Relaxed structures: Mg4S2SeTe

One point defect at a time was put into Mg4S2SeTe: Mg vacancy (next to 3 S and 1 Te); Te vacancy; F interstitial. The perfect cell has 32 atoms. Its lattice was held, and the atoms relaxed.

A neutral Mg vacancy (next to 3 S and 1 Te) in Mg4S2SeTe (P3m1), 32-atom cell, spin-polarized, relaxed in PBE (VASP):
{"group": "P3m1", "cell": {"a": 8.43, "c": 13.818}, "sites": [["Mg", "1a", 0, 0, 0.25], ["Mg", "1c", "2/3", "1/3", 0.473], ["Mg", "1c", "2/3", "1/3", 0.9983], ["Mg", "3d", 0.0007, 0.5004, 0.2446], ["Mg", "3d", 0.1656, 0.3313, 0.9947], ["Mg", "3d", 0.1749, 0.3497, 0.4765], ["Mg", "3d", 0.3289, 0.1645, 0.7798], ["S", "1c", "2/3", "1/3", 0.2977], ["S", "1c", "2/3", "1/3", 0.8199], ["S", "3d", 0.1603, 0.3205, 0.8202], ["S", "3d", 0.1681, 0.3362, 0.3012], ["Se", "1a", 0, 0, 0.0657], ["Se", "3d", 0.0008, 0.5004, 0.0599], ["Te", "1b", "1/3", "2/3", 0.5904], ["Te", "3d", 0.3327, 0.1663, 0.568]]}

A neutral Te vacancy in Mg4S2SeTe (P3m1), 32-atom cell, relaxed in PBE (VASP):
{"group": "P3m1", "cell": {"a": 8.43, "c": 13.818}, "sites": [["Mg", "1a", 0, 0, 0.2617], ["Mg", "1b", "1/3", "2/3", 0.7901], ["Mg", "1c", "2/3", "1/3", 0.4805], ["Mg", "1c", "2/3", "1/3", 0.9983], ["Mg", "3d", 0.0014, 0.5007, 0.2501], ["Mg", "3d", 0.1647, 0.3293, 0.9999], ["Mg", "3d", 0.1979, 0.3959, 0.4851], ["Mg", "3d", 0.3384, 0.1692, 0.7614], ["S", "1c", "2/3", "1/3", 0.3003], ["S", "1c", "2/3", "1/3", 0.8187], ["S", "3d", 0.1662, 0.3324, 0.8178], ["S", "3d", 0.1691, 0.3382, 0.3047], ["Se", "1a", 0, 0, 0.0678], ["Se", "3d", 0.0007, 0.5004, 0.0603], ["Te", "3d", 0.3229, 0.1614, 0.5594]]}

A neutral F interstitial in Mg4S2SeTe (P3m1), 32-atom cell, spin-polarized, relaxed in PBE (VASP):
33
Lattice="-4.2152 7.3009 0 -4.2152 -7.3009 0 0 0 13.8183" pbc="T T T"
Mg -4.122 2.458 0.046
Mg -4.174 -4.842 0.075
Mg -6.255 -1.238 0.075
Mg -2.036 -1.205 0.058
Se -8.364 0.009 0.851
Se -4.141 0.015 0.854
Se -6.247 3.663 0.854
Se -6.262 -3.644 0.992
Mg -8.34 0.023 3.423
Mg -4.141 0.043 3.43
Mg -6.223 3.649 3.43
Mg -6.22 -3.621 3.707
S -4.042 -4.9 4.069
S -6.239 -1.095 4.069
S -2.028 -1.2 4.164
S -4.185 2.422 4.152
F -6.098 -3.55 5.762
Mg -4.487 -4.644 6.464
Mg -6.239 -1.608 6.464
Mg -2.01 -1.19 6.594
Mg -4.144 2.445 6.6
Te -6.413 1.136 7.728
Te -4.043 -2.363 8.02
Te -2.083 1.176 7.968
Te -4.213 4.865 7.968
Mg -6.278 1.213 10.604
Mg -4.152 -2.426 10.818
Mg -2.05 1.224 10.782
Mg -4.155 4.87 10.782
S -4.152 -4.866 11.408
S -6.265 -1.206 11.408
S -2.04 -1.207 11.422
S -4.173 2.429 11.383
